Computed properties of AgCo4Ni3 (C2/m)

AgCo4Ni3 was built from IrCo4Ni3 (C2/m) by replacing Ir by Ag.

Method
r2SCAN: meta-GGA DFT (VASP), gave the structure
PBEsol: plane-wave DFT (VASP), relaxed for itself
SevenNet-l3i5: machine-learned potential, relaxed for itself
SOGGA: plane-wave DFT (VASP), at the r2SCAN geometry

Computing times, on virtual CPUs of a shared Intel Xeon server
Method | k-points | One run
r2SCAN (VASP) | 14×8×14 | not given
PBEsol (VASP) | 14×8×14 | not given
SOGGA (VASP) | 14×8×14 | not given
SevenNet-l3i5 | n/a | under 1 s on 1 CPU
PBEsol+DMFT (w2dynamics) | 14×8×14 | 18 min on 16 CPUs
One run is the wall time to compute the 8-atom cell from scratch, at fixed geometry with those k-points, plus any analysis of its bands, orbitals and charges, which differs between methods. DMFT's k-points and times are for primitive cells, which can have fewer atoms, and one run covers its bands and all the iterations of its loop.

r2SCAN tends to overstate a metal's moments. SOGGA is a GGA for solids, which keeps the gradient expansion to second order. The density of states is a broadened average over interpolated bands, and can be 20% or more from the value at the Fermi level itself. The spins were started parallel, and another order may lie lower.

Properties
Formation energy (eV/atom): r2SCAN gives 0.176, PBEsol gives 0.175, SevenNet-l3i5 gives 0.166
Spin moment per atom (μB): r2SCAN gives 1.18, PBEsol gives 1.06, SOGGA gives 1.08
Volume per atom (Å³): r2SCAN gives 11.53, PBEsol gives 11.20, SevenNet-l3i5 gives 11.79
Bulk modulus (GPa): SevenNet-l3i5 gives 193
Density of states at E_F (states/eV per atom): r2SCAN gives 1.01, PBEsol gives 1.16, SOGGA gives 1.21

It has no band gap in r2SCAN, and the states at the Fermi level are mainly Co d and Ni d. Dynamical mean-field theory (PBEsol+DMFT in w2dynamics; U = 7.3 eV and J = 0.88 eV on Co d; U = 8.5 eV and J = 0.93 eV on Ni d) describes the paramagnet at 600 K. Such results depend on U and J. The paramagnet is a metal whose quasiparticles are damped, so its mass enhancement is rough. It has a mass enhancement of 2.9 and unscreened d moments of up to 1.1 μB.

Stability
At 0 K, SevenNet-l3i5 finds no imaginary vibration in a supercell of 64 atoms. In r2SCAN it is unstable against its elements.

Structure
The crystal is monoclinic (C2/m). Its primitive cell in POSCAR format:
AgCo4Ni3
1.0
0 2.5467 0
-0.2862 0 4.3259
8.3623 -1.2734 0.1218
Co Ni Ag
4 3 1
Direct
0.134 0.3714 0.2679
0.866 0.6286 0.7321
0.3733 0.1081 0.7466
0.6267 0.8919 0.2534
0 0 0
0.2474 0.7516 0.4948
0.7526 0.2484 0.5052
0.5 0.5 0